Monoclinic Pd5Al6 from first principles

The starting structure is a calculated one from the Alexandria database (agm005537994).

The geometry is from r2SCAN (our DFT code, 500 eV cutoff) under symmetry constraints. Values from PBEsol (our DFT code) and the machine-learned potential PET-MAD-S 1.6 follow a separate relaxation.

Computing times, on virtual CPUs of a shared AMD EPYC server
Method | k-points | One run
r2SCAN (our DFT code) | 5×5×8 | 62 s on 1 CPU
r2SCAN (VASP) | 5×5×8 | not given
PBEsol (our DFT code) | 5×5×8 | 50 s on 1 CPU
r2SCAN+rVV10 (our DFT code) | 5×5×8 | 70 s on 2 CPUs
HSE06 (our DFT code) | 5×5×8 | 58 s on 6 CPUs
PET-MAD-S 1.6 | n/a | under 1 s on 1 CPU
One run is the wall time to compute the 11-atom cell from scratch, at fixed geometry with those k-points, plus any analysis of its bands, orbitals and charges, which differs between methods.

To within 0.02 Å, the relaxed crystal has the higher symmetry Immm. In a test of crystals so near a higher symmetry, about one in twenty had stopped over 1 meV per atom short of its minimum. The density of states is a broadened average over interpolated bands, and can be 20% or more from the value at the Fermi level itself.

data_Pd5Al6
_symmetry_space_group_name_H-M 'C2/m'
_symmetry_Int_Tables_number 12
_cell_length_a 7.442
_cell_length_b 12.67
_cell_length_c 4.245
_cell_angle_alpha 90
_cell_angle_beta 124.77
_cell_angle_gamma 90
loop_
_atom_site_label
_atom_site_fract_x
_atom_site_fract_y
_atom_site_fract_z
Al1 0.7338 0 0.2337
Al2 0.2583 0.1598 0.2584
Pd1 0 0 0
Pd2 0 0.3302 0
Pd3 0 0.1684 0.5

Property | Method and value
Formation energy (eV/atom) | r2SCAN gives −0.837, PBEsol gives −0.830, PET-MAD-S 1.6 gives −0.828
Volume per atom (Å³) | r2SCAN gives 14.95, PBEsol gives 14.81, PET-MAD-S 1.6 gives 14.96
Bulk modulus (GPa) | PBEsol gives 151, PET-MAD-S 1.6 gives 137
Density of states within 0.4 eV of E_F (states/eV per atom) | r2SCAN gives 0.30, PBEsol gives 0.31
Shear modulus (GPa) | PBEsol gives 60, PET-MAD-S 1.6 gives 63
Debye temperature from elasticity (K) | PBEsol gives 395, PET-MAD-S 1.6 gives 405

It has no band gap in r2SCAN. It has none in HSE06 either. The force field EAM has no result, as it relaxes the parent to another structure.

At 0 K, PBEsol finds no imaginary vibration at the zone centre.